Relaxed structures: MnPtGa

In MnPtGa, the spins of the Mn atoms were started parallel, alternating in sign from one plane of Mn to the next, or absent. The atoms, the lattice and the sizes of the moments relaxed in each state.

MnPtGa (P63/mmc), spins ferromagnetic, relaxed in PBE (GPAW):
{"group": "P6_3/mmc", "cell": {"a": 4.355, "c": 5.509}, "sites": [["Ga", "2d", "1/3", "2/3", 0.75], ["Mn", "2a", 0, 0, 0], ["Pt", "2c", "1/3", "2/3", 0.25]]}

MnPtGa (P63/mmc), spins ferromagnetic, relaxed in r2SCAN (VASP):
{"group": "P6_3/mmc", "cell": {"a": 4.321, "c": 5.611}, "sites": [["Ga", "2d", "1/3", "2/3", 0.75], ["Mn", "2a", 0, 0, 0], ["Pt", "2c", "1/3", "2/3", 0.25]]}

MnPtGa (P63/mmc), spins alternating (0001) planes, relaxed in PBE (GPAW):
{"group": "P6_3/mmc", "cell": {"a": 4.358, "c": 5.518}, "sites": [["Ga", "2d", "1/3", "2/3", 0.75], ["Mn", "2a", 0, 0, 0], ["Pt", "2c", "1/3", "2/3", 0.25]]}

MnPtGa (started in P63/mmc), spins alternating (10-10) planes, relaxed in PBE (GPAW):
{"group": "Cmcm", "cell": {"a": 4.401, "b": 7.482, "c": 5.501}, "sites": [["Ga", "4c", 0, 0.3313, 0.25], ["Mn", "4a", 0, 0, 0], ["Pt", "4c", 0, 0.3315, 0.75]]}

MnPtGa (P63/mmc), no spin, relaxed in PBE (GPAW):
{"group": "P6_3/mmc", "cell": {"a": 4.325, "c": 5.19}, "sites": [["Ga", "2d", "1/3", "2/3", 0.75], ["Mn", "2a", 0, 0, 0], ["Pt", "2c", "1/3", "2/3", 0.25]]}

MnPtGa (P63/mmc), no spin, relaxed in r2SCAN (VASP):
{"group": "P6_3/mmc", "cell": {"a": 4.284, "c": 5.133}, "sites": [["Ga", "2d", "1/3", "2/3", 0.75], ["Mn", "2a", 0, 0, 0], ["Pt", "2c", "1/3", "2/3", 0.25]]}
